Crystal record: RuRh4Pt4 (I4/mmm)

The starting structure is a calculated one from the Alexandria database (agm003596364).

We optimised the atoms and lattice with plane-wave r2SCAN in our DFT code, keeping the symmetry. We then ran the hybrid HSE06 (our DFT code) on the result. For comparison we relaxed it with PBEsol (our DFT code) and the machine-learned potential PET-OMat-S.

Computing times, on virtual CPUs of a shared AMD EPYC server
Method | k-points | One run
r2SCAN (our DFT code) | 9×9×9 | 82 s on 1 CPU
r2SCAN (VASP) | 9×9×9 | not given
PBEsol (our DFT code) | 9×9×9 | 47 s on 1 CPU
rMS-RPBEl (VASP) | 9×9×9 | not given
r2SCAN+SOC (our DFT code) | 9×9×9 | 1.7 min on 2 CPUs
HSE06 (our DFT code) | 9×9×9 | 49 s on 16 CPUs
PET-OMat-S | n/a | under 1 s on 1 CPU
One run is the wall time to compute the 9-atom cell from scratch, at fixed geometry with those k-points, plus any analysis of its bands, orbitals and charges, which differs between methods.

HSE06 tends to make a metal's bands too wide and its moments too large, so a GGA is often nearer to measurement. The density of states is a broadened average over interpolated bands, and can be 20% or more from the value at the Fermi level itself.

The crystal is tetragonal, I4/mmm (No. 139), with a = 8.205 Å, c = 3.848 Å. Its sites are Ru 2a (0, 0, 0); Rh 8h (0.339, 0.339, 0); Pt 8i (0, 0.327, 0).

Formation energy (eV/atom): r2SCAN gives −0.027, PBEsol gives −0.025, PET-OMat-S gives −0.031
Volume per atom (Å³): r2SCAN gives 14.39, PBEsol gives 14.15, PET-OMat-S gives 14.70
Bulk modulus (GPa): PBEsol gives 296, PET-OMat-S gives 245
Density of states at E_F (states/eV per atom): r2SCAN gives 1.47, HSE06 gives 0.96, PBEsol gives 1.48
Shear modulus (GPa): PBEsol gives 140, PET-OMat-S gives 110
Debye temperature from elasticity (K): PBEsol gives 396, PET-OMat-S gives 353
Highest phonon at Γ (cm⁻¹): PBEsol gives 223, PET-OMat-S gives 210

It has no band gap in r2SCAN, and the states at the Fermi level are mainly Rh d and Pt d. It has none in HSE06 either.

At 0 K, PBEsol finds no imaginary vibration at the zone centre.